Relaxed structures: Nb2CN

The amount of B in Nb2CN was varied, by putting it in place of one C atom in cells of 32 and 16 atoms. In each cell the atoms and the lattice relaxed.

B substituting for C in Nb2CN (Imm2), 12.5% B, relaxed in r2SCAN (VASP):
{"group": "Fmm2", "cell": {"a": 11.46, "b": 12.044, "c": 10.438}, "sites": [["B", "4a", 0, 0, 0.3356], ["C", "4a", 0, 0, 0.835], ["C", "8c", 0, 0.2492, 0.8357], ["C", "16e", 0.2498, 0.1255, 0.5859], ["N", "8b", 0.25, 0.25, 0.3305], ["N", "8c", 0, 0.1248, 0.08], ["N", "8c", 0, 0.1263, 0.5818], ["N", "8d", 0.2489, 0, 0.8306], ["Nb", "8d", 0.1254, 0, 0.6671], ["Nb", "8d", 0.126, 0, 0.1646], ["Nb", "16e", 0.1243, 0.1245, 0.9163], ["Nb", "16e", 0.1251, 0.1267, 0.4178], ["Nb", "16e", 0.1255, 0.2496, 0.1673]]}

B substituting for C in Nb2CN (Imm2), 12.5% B, relaxed in PBEsol (VASP):
{"group": "Fmm2", "cell": {"a": 11.404, "b": 11.943, "c": 10.352}, "sites": [["B", "4a", 0, 0, 0.3352], ["C", "4a", 0, 0, 0.8349], ["C", "8c", 0, 0.2493, 0.8356], ["C", "16e", 0.2498, 0.1256, 0.5856], ["N", "8b", 0.25, 0.25, 0.3308], ["N", "8c", 0, 0.1248, 0.0803], ["N", "8c", 0, 0.1262, 0.5819], ["N", "8d", 0.2492, 0, 0.8308], ["Nb", "8d", 0.1251, 0, 0.6669], ["Nb", "8d", 0.126, 0, 0.1646], ["Nb", "16e", 0.1245, 0.1246, 0.9163], ["Nb", "16e", 0.1252, 0.2495, 0.1673], ["Nb", "16e", 0.1256, 0.1266, 0.4179]]}

B substituting for C in Nb2CN (Imm2), 25% B, relaxed in r2SCAN (VASP):
{"group": "Fmm2", "cell": {"a": 6.033, "b": 11.478, "c": 10.474}, "sites": [["B", "4a", 0, 0, 0.3353], ["C", "4a", 0, 0, 0.8355], ["C", "8b", 0.25, 0.25, 0.0861], ["N", "8c", 0, 0.2497, 0.8301], ["N", "8d", 0.2486, 0, 0.0809], ["Nb", "8c", 0, 0.1253, 0.6675], ["Nb", "8c", 0, 0.126, 0.1655], ["Nb", "16e", 0.2474, 0.1251, 0.9173]]}

B substituting for C in Nb2CN (Imm2), 25% B, relaxed in PBEsol (VASP):
{"group": "Fmm2", "cell": {"a": 5.981, "b": 11.427, "c": 10.385}, "sites": [["B", "4a", 0, 0, 0.6651], ["C", "4a", 0, 0, 0.1646], ["C", "8b", 0.25, 0.25, 0.4143], ["N", "8c", 0, 0.25, 0.6696], ["N", "8d", 0.2489, 0, 0.919], ["Nb", "8c", 0, 0.125, 0.3326], ["Nb", "8c", 0, 0.1259, 0.8346], ["Nb", "16e", 0.2475, 0.1256, 0.0825]]}
